Computed properties of MgGa2As2Cl2 (R-3m)

This crystal was modelled from MgAl2P2I2 (R-3m; itself made from MgAl2Se4 by substitution) by replacing I by Cl, then replacing P by As, then replacing Al by Ga.

How was it computed?
We optimised the atoms and lattice with plane-wave PBE+D3(BJ) in VASP, keeping the symmetry. We then ran the hybrid PBE0 (our DFT code) on the result. For comparison we relaxed it with the machine-learned potential PET-OMAD-S+D3(BJ).

Computing times, on virtual CPUs of a shared Intel Xeon (Granite Rapids) server
Method | k-points | One run
PBE+D3(BJ) (VASP) | 7×7×7 | not given
r2SCAN+D3(BJ)-ATM (our DFT code) | 7×7×7 | 49 s on 1 CPU
PBE0 (our DFT code) | 4×4×4 | 4.4 min on 1 CPU
PET-OMAD-S+D3(BJ) | n/a | under 1 s on 1 CPU
One run is the wall time to compute the 7-atom cell from scratch, at fixed geometry with those k-points, plus any analysis of its bands, orbitals and charges, which differs between methods.

What does the calculation predict?
Band gap (eV): PBE+D3(BJ) gives 0.14, PBE0 gives 1.59
Formation energy (eV/atom): PBE+D3(BJ) gives −0.853, PET-OMAD-S+D3(BJ) gives −0.850
Volume per atom (Å³): PBE+D3(BJ) gives 23.18, PET-OMAD-S+D3(BJ) gives 22.07
Bulk modulus (GPa): PET-OMAD-S+D3(BJ) gives 33
Highest TO phonon at Γ (cm⁻¹): PBE+D3(BJ) gives 292, PET-OMAD-S+D3(BJ) gives 294

The PBE+D3(BJ) gap is so narrow that the bands may be crossed or inverted.

What is known of its stability?
At 0 K, PBE+D3(BJ) finds no imaginary vibration at the zone centre, though PBE+D3(BJ) in our DFT code finds a vibration that is very soft or unstable.

Where are the atoms?
The crystal is trigonal (R-3m). Its primitive cell in POSCAR format:
MgGa2As2Cl2
1.0
1.9511 3.3793 0
1.9511 -3.3793 0
1.9511 -1.1264 -12.3026
Mg Ga As Cl
1 2 2 2
Direct
0 0 0
0.1918 0.3835 0.4247
0.8082 0.6165 0.5753
0.1164 0.2328 0.6508
0.8836 0.7672 0.3492
0.7008 0.4016 0.8976
0.2992 0.5984 0.1024

Mg has 6 Cl at 2.58 Å; Ga has 4 As at 2.44 to 2.78 Å.